Relaxed structures: Nb4GaC2P

One point defect at a time was put into Nb4GaC2P: C vacancy; P vacancy; Nb interstitial. The perfect cell has 32 atoms. Its lattice was held, and the atoms relaxed.

A neutral C vacancy in Nb4GaC2P (P-6m2), 32-atom cell, relaxed in r2SCAN:
{"group": "P3m1", "cell": {"a": 6.477, "c": 12.413}, "sites": [["C", "1b", "1/3", "2/3", 0.7385], ["C", "3d", 0.3326, 0.1663, 0.262], ["C", "3d", 0.3339, 0.167, 0.7381], ["Ga", "1a", 0, 0, 0.0029], ["Ga", "3d", 0.0026, 0.5013, 0.0006], ["Nb", "1a", 0, 0, 0.3607], ["Nb", "1a", 0, 0, 0.6399], ["Nb", "1c", "2/3", "1/3", 0.171], ["Nb", "1c", "2/3", "1/3", 0.8287], ["Nb", "3d", 0.0001, 0.5, 0.6388], ["Nb", "3d", 0.1664, 0.3328, 0.8294], ["Nb", "3d", 0.1666, 0.3331, 0.1707], ["Nb", "3d", 0.5008, 0.0016, 0.3607], ["P", "1c", "2/3", "1/3", 0.4985], ["P", "3d", 0.1681, 0.3362, 0.4993]]}

A neutral C vacancy in Nb4GaC2P (P-6m2), 32-atom cell, relaxed in PBEsol:
{"group": "P3m1", "cell": {"a": 6.404, "c": 12.413}, "sites": [["C", "1b", "1/3", "2/3", 0.7384], ["C", "3d", 0.3325, 0.1662, 0.262], ["C", "3d", 0.3339, 0.1669, 0.738], ["Ga", "1a", 0, 0, 0.0027], ["Ga", "3d", 0.0021, 0.501, 0.0006], ["Nb", "1a", 0, 0, 0.3604], ["Nb", "1a", 0, 0, 0.6396], ["Nb", "1c", "2/3", "1/3", 0.1714], ["Nb", "1c", "2/3", "1/3", 0.8288], ["Nb", "3d", 0.0003, 0.5002, 0.6391], ["Nb", "3d", 0.1664, 0.3327, 0.8293], ["Nb", "3d", 0.1668, 0.3335, 0.1705], ["Nb", "3d", 0.5015, 0.003, 0.361], ["P", "1c", "2/3", "1/3", 0.4984], ["P", "3d", 0.1682, 0.3365, 0.4992]]}

A neutral P vacancy in Nb4GaC2P (P-6m2), 32-atom cell, relaxed in r2SCAN:
{"group": "P-6m2", "cell": {"a": 6.477, "c": 12.413}, "sites": [["C", "2i", "2/3", "1/3", 0.2651], ["C", "6n", 0.166, 0.3321, 0.2628], ["Ga", "1c", "1/3", "2/3", 0], ["Ga", "3j", 0.3364, 0.1682, 0], ["Nb", "2g", 0, 0, 0.171], ["Nb", "2h", "1/3", "2/3", 0.3607], ["Nb", "6n", 0.0001, 0.5, 0.1702], ["Nb", "6n", 0.3375, 0.1687, 0.3595], ["P", "3k", 0.5013, 0.0026, 0.5]]}

A neutral P vacancy in Nb4GaC2P (P-6m2), 32-atom cell, relaxed in PBEsol:
{"group": "P-6m2", "cell": {"a": 6.404, "c": 12.413}, "sites": [["C", "2i", "2/3", "1/3", 0.2653], ["C", "6n", 0.1661, 0.3323, 0.263], ["Ga", "1c", "1/3", "2/3", 0], ["Ga", "3j", 0.3359, 0.168, 0], ["Nb", "2g", 0, 0, 0.1711], ["Nb", "2h", "1/3", "2/3", 0.3608], ["Nb", "6n", 0.3368, 0.1684, 0.3598], ["Nb", "6n", 0.5001, 0.0001, 0.1705], ["P", "3k", 0.5016, 0.0032, 0.5]]}

A neutral Nb interstitial in Nb4GaC2P (P-6m2), 32-atom cell, relaxed in r2SCAN:
33
Lattice="6.477 0 0 -3.2385 5.6092 0 0 0 12.4133" pbc="T T T"
Nb 4.116 0.385 0
Ga 1.745 1.271 0
Ga 4.594 2.877 0
Ga 0.536 3.475 0
Ga 3.253 5.098 0
Nb 0.03 1.778 2.114
Nb -1.512 4.627 2.098
Nb 3.316 1.798 2.228
Nb 1.687 4.618 2.241
C 1.67 0.865 3.286
C 4.913 0.864 3.323
C 0.055 3.653 3.285
C 3.345 3.69 3.291
Nb -1.541 2.745 4.494
Nb 1.684 2.734 4.498
Nb -3.157 5.547 4.493
Nb 0.06 5.536 4.504
P 0.075 1.805 6.207
P 3.308 1.803 6.207
P -1.555 4.605 6.207
P 1.69 4.607 6.207
Nb -1.541 2.745 7.919
Nb 1.684 2.734 7.916
Nb -3.157 5.547 7.921
Nb 0.06 5.536 7.909
C 1.67 0.865 9.128
C 4.913 0.864 9.091
C 0.055 3.653 9.128
C 3.345 3.69 9.122
Nb 3.316 1.798 10.185
Nb 1.687 4.618 10.173
Nb 0.03 1.778 10.3
Nb -1.512 4.627 10.316

A neutral Nb interstitial in Nb4GaC2P (P-6m2), 32-atom cell, relaxed in PBEsol:
33
Lattice="6.4043 0 0 -3.2022 5.5463 0 0 0 12.4129" pbc="T T T"
Nb 4.087 0.352 0
Ga 1.684 1.04 0
Ga 4.722 2.793 0
Ga 0.77 3.333 0
Ga 3.184 4.806 0
Nb 0.024 1.78 2.123
Nb -1.513 4.588 2.114
Nb 3.263 1.812 2.179
Nb 1.655 4.587 2.252
C 1.653 0.884 3.281
C 4.835 0.894 3.314
C 0.041 3.628 3.283
C 3.293 3.657 3.294
Nb -1.54 2.733 4.496
Nb 1.655 2.725 4.496
Nb -3.136 5.509 4.488
Nb 0.046 5.499 4.498
P 0.061 1.805 6.206
P 3.258 1.803 6.206
P -1.551 4.578 6.206
P 1.659 4.581 6.206
Nb -1.54 2.733 7.917
Nb 1.655 2.725 7.917
Nb -3.136 5.509 7.925
Nb 0.046 5.499 7.915
C 1.653 0.884 9.132
C 4.835 0.894 9.099
C 0.041 3.628 9.13
C 3.293 3.657 9.119
Nb 3.263 1.812 10.234
Nb 1.655 4.587 10.161
Nb 0.024 1.78 10.29
Nb -1.513 4.588 10.299
